Hf4O (Pm-3m)

This crystal was built from Zr4O (Pm-3m) by replacing Zr by Hf.

How was it computed?
We optimised the atoms and lattice with plane-wave r2SCAN in our DFT code, keeping the symmetry. For comparison we relaxed it with PBEsol (our DFT code).

Computing times, on virtual CPUs of a shared AMD EPYC server
Method | k-points | One run
r2SCAN (our DFT code) | 9×9×9 | 27 s on 1 CPU
PBEsol (our DFT code) | 9×9×9 | 13 s on 1 CPU
TASK (VASP) | 9×9×9 | not given
r2SCAN+SOC (our DFT code) | 9×9×9 | 52 s on 1 CPU
sX-LDA (VASP) | 8×8×8 | not given
HSE06 (our DFT code) | 7×7×7 | 26 s on 4 CPUs
One run is the wall time to compute the 5-atom cell from scratch, at fixed geometry with those k-points, plus any analysis of its bands, orbitals and charges, which differs between methods. sX-LDA (VASP) takes its exact exchange from every second k-point along each axis.

The plasma energy is the unscreened one, from the bands' slopes on the Fermi surface, which was sampled on a fine grid of its own, and not on the k-mesh. It is not the plasmon's energy, which is shifted by transitions between bands. Among metals that have been measured, Drude fits to optical data mostly come within 10% of such values for simple and noble metals. They are up to about 40% lower for transition metals and their compounds, and lower still for strongly correlated ones. Spin-orbit coupling can matter with Hf: in tests on metals with 5d elements, it lowered the plasma energy by 5% typically and 17% at most. The resistivity is only the part that phonons cause in a perfect, ordered crystal, by the Boltzmann equation with harmonic phonons and no thermal expansion. ABINIT's is scaled to our DFT code's PBEsol plasma energy. In tests, half of 74 compounds measured 1.1 to 2 times r2SCAN's value, or 1.2 to 2.1 times PBEsol's, in part from their defects. A quarter measured more, carbides often several times as much, and a few about a third less than was computed. Oxides are less sure: in IrO₂, both functionals give only about a quarter of a clean crystal's value. Spin-orbit coupling is left out, and can matter with Hf: in tests with Ta, W, Re, Ir and Pt, leaving it out put the resistivity 4 to 36% low.

What does the calculation predict?
Method | Formation energy (eV/atom) | Volume per atom (Å³) | Resistivity from phonons at 300 K (mean over directions), in μΩ cm | Drude plasma energy (mean over directions), in eV
r2SCAN | −1.113 | 18.15 | 22.0 | 4.58
PBEsol | −1.096 | 17.63 | 19.5 | 4.81

It has no band gap in r2SCAN, and the states at the Fermi level are mainly Hf d. It has none in sX-LDA or HSE06 either.

What is known of its stability?
At 0 K, r2SCAN finds no imaginary vibration in a supercell of 135 atoms.

Where are the atoms?
The crystal is cubic (Pm-3m). Its primitive cell in POSCAR format:
Hf4O
1.0
4.4938 0 0
0 4.4938 0
0 0 4.4938
O Hf
1 4
Direct
0.5 0.5 0.5
0 0 0
0 0.5 0.5
0.5 0 0.5
0.5 0.5 0